Relaxed structures: RuS2

The crystal structure of RuS2 was changed from pyrite to octahedral (1T) or trigonal prismatic (2H). The composition was held, and the atoms and the lattice relaxed within each structure's symmetry.

RuS2 (Pa-3), relaxed in PBE+D3(BJ) (VASP):
{"group": "Pa-3", "cell": {"a": 5.593}, "sites": [["Ru", "4a", 0, 0, 0], ["S", "8c", 0.113, 0.613, 0.887]]}

RuS2 (P-3m1), spin-polarized, unstable to distortion according to a learned potential, relaxed in PBE+D3(BJ) (VASP):
{"group": "P-3m1", "cell": {"a": 3.377, "c": 4.897}, "sites": [["Ru", "1a", 0, 0, 0], ["S", "2d", "1/3", "2/3", 0.2712]]}

RuS2 (P63/mmc), unstable to distortion according to a learned potential, relaxed in PBE+D3(BJ) (VASP):
{"group": "P6_3/mmc", "cell": {"a": 3.275, "c": 11.056}, "sites": [["Ru", "2c", "1/3", "2/3", 0.25], ["S", "4f", "1/3", "2/3", 0.6215]]}
